Relaxed structures: AlBN2

Biaxial strain was applied to AlBN2 in the (001) plane. Positive strain is tensile. Indices refer to the conventional cell of the ordered crystal (Pmc21). The atoms and the rest of the lattice relaxed, so that the only stress is the imposed one.

AlBN2 (Pmc21), -1% biaxial strain in the (001) plane, relaxed in r2SCAN (VASP):
{"group": "Pmc2_1", "cell": {"a": 2.797, "b": 4.953, "c": 4.578}, "sites": [["Al", "2b", 0.5, 0.1785, 0.9951], ["B", "2a", 0, 0.3488, 0.5029], ["N", "2a", 0, 0.3722, 0.8475], ["N", "2b", 0.5, 0.1893, 0.4044]]}

AlBN2 (Pmc21), -1% biaxial strain in the (001) plane, relaxed in PBEsol (Quantum ESPRESSO):
{"group": "Pmc2_1", "cell": {"a": 2.789, "b": 4.965, "c": 4.583}, "sites": [["Al", "2b", 0.5, 0.1785, 0.9953], ["B", "2a", 0, 0.3486, 0.5027], ["N", "2a", 0, 0.3744, 0.8458], ["N", "2b", 0.5, 0.1907, 0.4063]]}

AlBN2 (Pmc21), -0.5% biaxial strain in the (001) plane, relaxed in r2SCAN (VASP):
{"group": "Pmc2_1", "cell": {"a": 2.811, "b": 4.978, "c": 4.566}, "sites": [["Al", "2b", 0.5, 0.1784, 0.9938], ["B", "2a", 0, 0.3493, 0.5033], ["N", "2a", 0, 0.3723, 0.8482], ["N", "2b", 0.5, 0.1895, 0.4047]]}

AlBN2 (Pmc21), -0.5% biaxial strain in the (001) plane, relaxed in PBEsol (Quantum ESPRESSO):
{"group": "Pmc2_1", "cell": {"a": 2.803, "b": 4.99, "c": 4.571}, "sites": [["Al", "2b", 0.5, 0.1783, 0.994], ["B", "2a", 0, 0.3492, 0.503], ["N", "2a", 0, 0.3745, 0.8465], ["N", "2b", 0.5, 0.1908, 0.4065]]}

AlBN2 (Pmc21), +0.5% biaxial strain in the (001) plane, relaxed in r2SCAN (VASP):
{"group": "Pmc2_1", "cell": {"a": 2.839, "b": 5.028, "c": 4.542}, "sites": [["Al", "2b", 0.5, 0.1782, 0.9912], ["B", "2a", 0, 0.3504, 0.5041], ["N", "2a", 0, 0.3727, 0.8496], ["N", "2b", 0.5, 0.1897, 0.4052]]}

AlBN2 (Pmc21), +0.5% biaxial strain in the (001) plane, relaxed in PBEsol (Quantum ESPRESSO):
{"group": "Pmc2_1", "cell": {"a": 2.831, "b": 5.041, "c": 4.547}, "sites": [["Al", "2b", 0.5, 0.1781, 0.9913], ["B", "2a", 0, 0.3502, 0.5036], ["N", "2a", 0, 0.3748, 0.848], ["N", "2b", 0.5, 0.1912, 0.4071]]}

AlBN2 (Pmc21), +1% biaxial strain in the (001) plane, relaxed in r2SCAN (VASP):
{"group": "Pmc2_1", "cell": {"a": 2.853, "b": 5.053, "c": 4.53}, "sites": [["Al", "2b", 0.5, 0.1781, 0.9899], ["B", "2a", 0, 0.351, 0.5044], ["N", "2a", 0, 0.3728, 0.8503], ["N", "2b", 0.5, 0.1898, 0.4054]]}

AlBN2 (Pmc21), +1% biaxial strain in the (001) plane, relaxed in PBEsol (Quantum ESPRESSO):
{"group": "Pmc2_1", "cell": {"a": 2.845, "b": 5.066, "c": 4.534}, "sites": [["Al", "2b", 0.5, 0.178, 0.99], ["B", "2a", 0, 0.3508, 0.5039], ["N", "2a", 0, 0.375, 0.8488], ["N", "2b", 0.5, 0.1913, 0.4074]]}

AlBN2 (Pmc21), +1% biaxial strain in the (001) plane, other dimensions held, relaxed in r2SCAN (VASP):
{"group": "Pmc2_1", "cell": {"a": 2.853, "b": 5.053, "c": 4.554}, "sites": [["Al", "2b", 0.5, 0.1782, 0.9909], ["B", "2a", 0, 0.3509, 0.5043], ["N", "2a", 0, 0.3726, 0.8498], ["N", "2b", 0.5, 0.1898, 0.405]]}

AlBN2 (Pmc21), +1% biaxial strain in the (001) plane, other dimensions held, relaxed in PBEsol (Quantum ESPRESSO):
{"group": "Pmc2_1", "cell": {"a": 2.845, "b": 5.066, "c": 4.559}, "sites": [["Al", "2b", 0.5, 0.1781, 0.9909], ["B", "2a", 0, 0.3507, 0.5038], ["N", "2a", 0, 0.3748, 0.8483], ["N", "2b", 0.5, 0.1913, 0.407]]}
